Relaxed structures: Sr2Ag5Zn5

The amount of Pd in Sr2Ag5Zn5 was varied, by putting it in place of one Ag atom (6-fold site) in cells of 36 and 12 atoms. In each cell the atoms and the lattice relaxed.

Pd substituting for Ag (6-fold site) in Sr2Ag5Zn5 (P6mm), 6.67% Pd, relaxed in PBE (Quantum ESPRESSO):
{"group": "R3", "cell": {"a": 9.891, "c": 26.36}, "sites": [["Ag", "3a", 0, 0, 0.5037], ["Ag", "3a", 0, 0, 0.8368], ["Ag", "9b", 0.0002, 0.8339, 0.0819], ["Ag", "9b", 0.0008, 0.8338, 0.4134], ["Ag", "9b", 0.006, 0.6723, 0.5037], ["Ag", "9b", 0.1669, 0.6672, 0.4132], ["Pd", "3a", 0, 0, 0.1723], ["Sr", "9b", 0.0001, 0.3342, 0.3331], ["Sr", "9b", 0.0001, 0.3258, 0.1666], ["Zn", "3a", 0, 0, 0.3306], ["Zn", "3a", 0, 0, 0.664], ["Zn", "3a", 0, 0, 0.9986], ["Zn", "9b", 0.0017, 0.8341, 0.5858], ["Zn", "9b", 0.0023, 0.6683, 0.9973], ["Zn", "9b", 0.1653, 0.1648, 0.2504], ["Zn", "9b", 0.1663, 0.165, 0.9193]]}

Pd substituting for Ag (6-fold site) in Sr2Ag5Zn5 (P6mm), 20% Pd, relaxed in PBE (Quantum ESPRESSO):
12
Lattice="-5.7219 0 0 2.8609 -4.9553 0 0 0 8.6604" pbc="T T T"
Zn 0 -3.304 0.096
Zn -2.861 -1.652 0.066
Zn -4.269 -2.465 2.139
Zn -1.453 -2.465 2.139
Zn -2.861 -0.026 2.139
Ag 0 -3.304 4.235
Pd -2.861 -1.652 4.201
Sr 0 0 4.311
Ag -4.287 -2.475 6.558
Ag -1.435 -2.475 6.558
Ag -2.861 -0.005 6.558
Sr 0 0 8.635
